Computed properties of InAsS2 (P-6m2)

This crystal was derived from InSbS2 (P-6m2; itself made from NbInS2 by substitution) by replacing Sb by As.

PBEsol: plane-wave DFT (our DFT code), gave the structure
PET-MAD-S 1.6: machine-learned potential, relaxed for itself

Computing times, on virtual CPUs of a shared Intel Xeon (Granite Rapids) server
Method | k-points | One run
PBEsol (our DFT code) | 11×11×4 | 24 s on 1 CPU
r2SCAN (VASP) | 11×11×4 | not given
HSE06 (VASP) | 6×6×2 | not given
PET-MAD-S 1.6 | n/a | under 1 s on 1 CPU
One run is the wall time to compute the 4-atom cell from scratch, at fixed geometry with those k-points, plus any analysis of its bands, orbitals and charges, which differs between methods.

A machine-learned potential finds that this structure, once disturbed, distorts and gains at least 227 meV per atom. The formation energy's elemental references include the S8 molecule.

Method | Formation energy (eV/atom) | Volume per atom (Å³) | Highest TO phonon at Γ (cm⁻¹)
PBEsol | 0.030 | 21.83 | 321
PET-MAD-S 1.6 | 0.041 | 22.42 | 334

It has no band gap in PBEsol. Local-orbital PBE in the program SIESTA disagrees on the volume per atom, giving 24.20 Å³.

At 0 K, PBEsol finds it unstable, with imaginary vibration at the zone centre (down to 39i cm⁻¹). In PBEsol it is unstable against its elements.

Hexagonal, P-6m2 (No. 187), with a = 3.429 Å, c = 8.577 Å
S 2g (0, 0, 0.312)
In 1a (0, 0, 0)
As 1d (1/3, 2/3, 1/2)

As has 6 S at 2.55 Å.